Tetragonal SrBaRu2O6 from first principles

SrBaRu2O6 was modelled from SrCaRu2O6 (I-42m; itself made from SrTiO3 by substitution) by replacing Ca by Ba.

We optimised the atoms and lattice with plane-wave PBE in our DFT code, keeping the symmetry. We then ran r2SCAN+rVV10 (our DFT code) on the result. For comparison we relaxed it with the machine-learned potential SevenNet-l3i5.

Computing times, on virtual CPUs of a shared Intel Xeon (Granite Rapids) server
Method | k-points | One run
PBE (our DFT code) | 8×8×8 | 2.8 min on 1 CPU
r2SCAN+rVV10 (our DFT code) | 8×8×8 | 5.6 min on 2 CPUs
SevenNet-l3i5 | n/a | 1.1 s on 1 CPU
One run is the wall time to compute the 10-atom cell from scratch, at fixed geometry with those k-points, plus any analysis of its bands, orbitals and charges, which differs between methods.

The density of states is a broadened average over interpolated bands, and can be 20% or more from the value at the Fermi level itself. PBE often misses the gap of magnetic compounds like this one. The spins were started parallel, and another order may lie lower.

Formation energy (eV/atom): PBE gives −1.752, SevenNet-l3i5 gives −1.723
Spin moment per atom (μB): PBE gives 0.37, r2SCAN+rVV10 gives 0.41
Volume per atom (Å³): PBE gives 12.81, SevenNet-l3i5 gives 13.05
Density of states at E_F (states/eV per atom): PBE gives 0.44, r2SCAN+rVV10 gives 0.26

It has no band gap in PBE, and the states at the Fermi level are mainly Ru d and O p. Local-orbital LDA in the program SIESTA disagrees on the density of states at E_F, giving 0.64 states/eV per atom.

At 0 K, SevenNet-l3i5 finds it unstable, with imaginary vibration at the zone centre (down to 26i cm⁻¹).

{"space_group": "I-42m (No. 121)", "abc_angstrom": [5.633, 5.633, 8.072], "angles": [90, 90, 90], "sites": [["O", "8i", 0.2841, 0.2841, 0.2596], ["O", "4c", 0, 0.5, 0], ["Ba", "2b", 0, 0, 0.5], ["Sr", "2a", 0, 0, 0], ["Ru", "4d", 0, 0.5, 0.25]]}